Cubic Y6InSnC2 from first principles

This crystal was derived from Y3SnC (Pm-3m) by replacing 50% of the Sn by Ge in an ordered pattern, then replacing Ge by In.

Method
r2SCAN: meta-GGA DFT (our DFT code), gave the structure
HSE06: hybrid DFT (our DFT code), relaxed for itself
PBEsol: plane-wave DFT (our DFT code), relaxed for itself
MACE-MPA-0: machine-learned potential, relaxed for itself

Computing times, on virtual CPUs of a shared AMD EPYC server
Method | k-points | One run
r2SCAN (our DFT code) | 6×6×6 | 30 s on 1 CPU
r2SCAN (VASP) | 6×6×6 | not given
PBEsol (our DFT code) | 6×6×6 | 23 s on 1 CPU
r2SCAN+SOC (our DFT code) | 6×6×6 | 56 s on 1 CPU
HSE06 (our DFT code) | 6×6×6 | 28 s on 8 CPUs
MACE-MPA-0 | n/a | under 1 s on 1 CPU
One run is the wall time to compute the 10-atom cell from scratch, at fixed geometry with those k-points, plus any analysis of its bands, orbitals and charges, which differs between methods.

The formation energy's elemental references include diamond-cubic C. HSE06 tends to make a metal's bands too wide and its moments too large, so a GGA is often nearer to measurement. The density of states is a broadened average over interpolated bands, and can be 20% or more from the value at the Fermi level itself.

Structure
data_Y6InSnC2
_symmetry_space_group_name_H-M 'Fm-3m'
_symmetry_Int_Tables_number 225
_cell_length_a 9.802
_cell_length_b 9.802
_cell_length_c 9.802
_cell_angle_alpha 90
_cell_angle_beta 90
_cell_angle_gamma 90
loop_
_atom_site_label
_atom_site_fract_x
_atom_site_fract_y
_atom_site_fract_z
C1 0.25 0.25 0.25
Y1 0 0.25 0.25
In1 0 0 0
Sn1 0 0 0.5

Stability
At 0 K, r2SCAN finds no imaginary vibration at the zone centre.

Properties
Property | r2SCAN | HSE06 | PBEsol | MACE-MPA-0
Formation energy (eV/atom) | −0.795 | −0.764 | −0.678 | −0.639
Volume per atom (Å³) | 23.55 | 23.43 | 22.80 | 23.46
Bulk modulus (GPa) | n/a | 86 | 87 | 82
Density of states at E_F (states/eV per atom) | 0.29 | 0.26 | 0.31 | n/a
Shear modulus (GPa) | n/a | 72 | 69 | 61
Debye temperature from elasticity (K) | n/a | 411 | 401 | 380
Highest phonon at Γ (cm⁻¹) | 488 | 492 | 488 | 450

It has no band gap in r2SCAN, and the states at the Fermi level are mainly Y d. It has none in HSE06 either. GAM in the program VASP disagrees on the formation energy, giving −0.263 eV/atom.